Tetragonal Ba2LuTaO6 from first principles

The starting structure is that of PbZrO3 (Pm-3m), with Zr replaced by equal parts of Lu and Ta and Pb replaced by Ba in one ordered arrangement.

How was it computed?
r2SCAN: meta-GGA DFT (VASP), gave the structure
HSE06@PBE: hybrid DFT (GPAW), at the r2SCAN geometry
PBEsol: plane-wave DFT (GPAW), relaxed for itself
MACE-MPA-0: machine-learned potential, relaxed for itself

Computing times, on virtual CPUs of a shared Intel Xeon server
Method | k-points | One run
r2SCAN (VASP) | 7×7×3 | not given
r2SCAN (GPAW) | 7×7×3 | 9.8 min on 8 CPUs
PBEsol (GPAW) | 7×7×3 | 4.1 min on 2 CPUs
TPSS (VASP) | 7×7×3 | not given
HSE06@PBE (GPAW) | 4×4×2 | 2.9 min on 6 CPUs
MACE-MPA-0 | n/a | under 1 s on 1 CPU
One run is the wall time to compute the 10-atom cell from scratch, at fixed geometry with those k-points, plus any analysis of its bands, orbitals and charges, which differs between methods.

A machine-learned potential finds that this structure, once disturbed, distorts and gains at least 16 meV per atom.

Where are the atoms?
The crystal is tetragonal (P4/mmm). Its primitive cell in extended XYZ format, in Å:
10
Lattice="4.2035 0 0 0 4.2035 0 0 0 8.417" pbc="T T T"
O 0 0 2.278
O 0 2.102 0
O 2.102 0 0
O 0 0 6.138
O 0 2.102 4.208
O 2.102 0 4.208
Ba 2.102 2.102 1.952
Ba 2.102 2.102 6.465
Lu 0 0 0
Ta 0 0 4.208

Lu has 6 O at 2.10 to 2.28 Å; Ta has 6 O at 1.93 to 2.10 Å.

What does the calculation predict?
Method | Band gap (eV) | Formation energy (eV/atom) | Volume per atom (Å³) | Bulk modulus (GPa)
r2SCAN | 0.55 | −3.404 | 14.87 | n/a
HSE06@PBE | 2.82 | n/a | n/a | n/a
PBEsol | 0.11 | −3.128 | 14.68 | n/a
MACE-MPA-0 | n/a | −3.271 | 15.20 | 138

In r2SCAN the gap is direct; the valence edge is mainly O p and Lu f; the conduction edge is mainly Ta d.

What has been measured?
A sample of this composition has been made, with a cell that fits Fm-3m (quoted by Srivastava et al., 2024).

What is known of its stability?
At 0 K, MACE-MPA-0 finds it unstable, with imaginary vibration at the zone centre (down to 189i cm⁻¹).